Computed properties of In3AlSbAs3 (Cm)

This crystal was derived from In3AlPAs3 (Cm; itself made from InAs by substitution) by replacing P by Sb.

How was it computed?
Structure relaxed by r2SCAN in our DFT code. Relaxed separately: the hybrid HSE06 (our DFT code) and PBEsol (our DFT code).

Computing times, on virtual CPUs of a shared AMD EPYC server
Method | k-points | One run
r2SCAN (our DFT code) | 9×9×5 | 3.2 min on 2 CPUs
PBEsol (our DFT code) | 9×9×5 | 3.8 min on 1 CPU
HSE06 (our DFT code) | 9×9×5 | 2.3 min on 12 CPUs
PBE0 (our DFT code) | 5×5×3 | 2.1 min on 2 CPUs
One run is the wall time to compute the 8-atom cell from scratch, at fixed geometry with those k-points, plus any analysis of its bands, orbitals and charges, which differs between methods. Semilocal runs correct the energies, forces and stresses of PBE0 (our DFT code) for a coarse k-mesh, and a single run's time leaves them out.

Spin-orbit coupling is left out of the properties listed below, though the crystal holds Sb.

Where are the atoms?
The crystal is monoclinic (Cm). Its primitive cell in POSCAR format:
In3AlSbAs3
1.0
7.1607 -2.1569 -0.0135
7.1607 2.1569 -0.0135
-1.3158 0 7.3858
Al Sb As In
1 1 3 3
Direct
0.9353 0.9353 0.3255
0.0001 0.0001 0.0146
0.4931 0.4931 0.4813
0.7611 0.7611 0.2612
0.2458 0.2458 0.7445
0.433 0.433 0.795
0.1995 0.1995 0.0702
0.6822 0.6822 0.5577

What does the calculation predict?
Property | Method and value
Band gap (eV) | r2SCAN gives 0.21, HSE06 gives 0.48, PBEsol gives 0.00
Formation energy (eV/atom) | r2SCAN gives −0.380, HSE06 gives −0.358, PBEsol gives −0.195
Volume per atom (Å³) | r2SCAN gives 28.51, HSE06 gives 28.48, PBEsol gives 28.22
Bulk modulus (GPa) | HSE06 gives 57

The r2SCAN gap is so narrow that the bands may be crossed or inverted. PBE0 typically makes a semiconductor's gap 0.5 eV too wide. The hybrid PBE0 in our DFT code disagrees on the band gap, giving 1.07 eV. Local-orbital vdW-DF in the program SIESTA disagrees on the volume per atom, giving 31.39 Å³. r2SCAN+D3(BJ)-ATM in our DFT code has no result, as its electronic state failed the program's own checks. The tight-binding model GFN1-xTB has no result, as it failed a test of convergence.

What is known of its stability?
At 0 K, r2SCAN finds no imaginary vibration at the zone centre.